Relaxed structures: LiBiSe2

One point defect at a time was put into LiBiSe2: Se-on-Bi antisite; Li-on-Bi antisite. The perfect cell has 28 atoms. Its lattice was held, and the atoms relaxed.

A neutral Se-on-Bi antisite in LiBiSe2 (R-3m), 28-atom cell, relaxed in PBE (GPAW):
{"group": "R-3", "cell": {"a": 10.947, "c": 19.854}, "sites": [["Bi", "18f", 0.0483, 0.2402, 0.1662], ["Li", "3a", 0, 0, 0], ["Li", "18f", 0.0552, 0.2364, 0.6639], ["Se", "3b", 0, 0, 0.5], ["Se", "6c", 0, 0, 0.2537], ["Se", "18f", 0.0484, 0.2249, 0.4168], ["Se", "18f", 0.0486, 0.2412, 0.9225]]}

A neutral Li-on-Bi antisite in LiBiSe2 (R-3m), 28-atom cell, relaxed in PBE (GPAW):
{"group": "R-3", "cell": {"a": 10.947, "c": 19.854}, "sites": [["Bi", "18f", 0.0557, 0.2459, 0.1674], ["Li", "3a", 0, 0, 0], ["Li", "3b", 0, 0, 0.5], ["Li", "18f", 0.0273, 0.2384, 0.6714], ["Se", "6c", 0, 0, 0.2567], ["Se", "18f", 0.0432, 0.2388, 0.9229], ["Se", "18f", 0.0477, 0.2355, 0.4157]]}
